Relaxed structures: MoCo3

Films of MoCo3 with (0001) faces were cut to different thicknesses. Each has the bulk's composition, and bare surfaces. The in-plane lattice was held at the bulk's, and all atoms relaxed.

The (0001) surface of MoCo3 (P63/mmc), 4.1 Å film, spin-polarized, relaxed in PBE:
8
Lattice="5.1033 0 0 -2.5516 4.4196 0 0 0 15.0425" pbc="T T F"
Co 1.279 0.739 6.532
Co 3.824 0.739 6.532
Co 2.552 2.942 6.532
Mo 0 2.946 6.609
Mo 2.552 1.473 8.433
Co 0 1.477 8.511
Co -1.272 3.681 8.511
Co 1.272 3.681 8.511

The (0001) surface of MoCo3 (P63/mmc), 6.1 Å film, spin-polarized, relaxed in PBE:
12
Lattice="5.1033 0 0 -2.5516 4.4196 0 0 0 17.085" pbc="T T F"
Co 1.275 0.736 6.535
Co 3.828 0.736 6.535
Co 2.552 2.947 6.535
Mo 0 2.946 6.592
Co 0 1.433 8.542
Mo 2.552 1.473 8.542
Co -1.311 3.703 8.542
Co 1.311 3.703 8.542
Co 1.275 0.736 10.55
Co 3.828 0.736 10.55
Mo 0 2.946 10.493
Co 2.552 2.947 10.55

The (0001) surface of MoCo3 (P63/mmc), 8.2 Å film, spin-polarized, relaxed in PBE:
16
Lattice="5.1033 0 0 -2.5516 4.4196 0 0 0 19.1274" pbc="T T F"
Co 1.278 0.738 6.525
Co 3.826 0.738 6.525
Co 2.552 2.944 6.525
Mo 0 2.946 6.591
Co 0 1.44 8.537
Mo 2.552 1.473 8.486
Co -1.304 3.699 8.537
Co 1.304 3.699 8.537
Co 1.247 0.72 10.591
Co 3.856 0.72 10.591
Mo 0 2.946 10.641
Co 2.552 2.979 10.591
Mo 2.552 1.473 12.536
Co 0 1.475 12.602
Co -1.274 3.682 12.602
Co 1.274 3.682 12.602
